Computed properties of In5Bi (R-3m)

The starting structure is that of Mg2Pb (Fm-3m), with Pb replaced by equal parts of In and Bi and Mg replaced by In in one ordered arrangement.

Structure relaxed by PBE in the program VASP. Relaxed separately: the machine-learned potential PET-OMat-S.

Computing times, on virtual CPUs of a shared server
Method | k-points | One run
PBE (VASP) | 8×8×8 | 5 min on 1 CPU
r2SCAN (VASP) | 8×8×8 | 4.4 min on 6 CPUs
PET-OMat-S | n/a | under 1 s on 1 CPU
One run is the wall time to compute the 6-atom cell from scratch, at fixed geometry with those k-points, plus any analysis of its bands, orbitals and charges, which differs between methods.

The density of states is a broadened average over interpolated bands, and can be 20% or more from the value at the Fermi level itself.

data_In5Bi
_symmetry_space_group_name_H-M 'R-3m'
_symmetry_Int_Tables_number 166
_cell_length_a 5.199
_cell_length_b 5.199
_cell_length_c 25.421
_cell_angle_alpha 90
_cell_angle_beta 90
_cell_angle_gamma 120
loop_
_atom_site_label
_atom_site_fract_x
_atom_site_fract_y
_atom_site_fract_z
In1 0 0 0.1304
In2 0 0 0.3799
In3 0 0 0.5
Bi1 0 0 0

Property | Method and value
Formation energy (eV/atom) | PBE gives 0.059, PET-OMat-S gives 0.039
Volume per atom (Å³) | PBE gives 33.06, PET-OMat-S gives 32.61
Bulk modulus (GPa) | PET-OMat-S gives 31
Density of states at E_F (states/eV per atom) | PBE gives 0.32

It has no band gap in PBE, and the states at the Fermi level are mainly In p and In s.

At 0 K, PET-OMat-S finds a vibration that is very soft or unstable. In PBE it is unstable against its elements.